Relaxed structures: TaW2MoSe8

Biaxial strain was applied to TaW2MoSe8 in the (010) plane. Positive strain is tensile. Indices refer to the conventional cell of the ordered crystal (Pmm2). The atoms and the rest of the lattice relaxed, so that the only stress is the imposed one.

TaW2MoSe8 (Pmm2), -2% biaxial strain in the (010) plane, relaxed in PBE+D3(BJ) (VASP):
{"group": "Pmm2", "cell": {"a": 3.252, "b": 12.754, "c": 5.637}, "sites": [["Mo", "1c", 0.5, 0, 0.168], ["Se", "2g", 0, 0.1326, 0.3333], ["Se", "2g", 0, 0.3629, 0.6641], ["Se", "2h", 0.5, 0.1324, 0.8343], ["Se", "2h", 0.5, 0.3675, 0.1688], ["Ta", "1d", 0.5, 0.5, 0.826], ["W", "1a", 0, 0, 0.666], ["W", "1b", 0, 0.5, 0.3392]]}
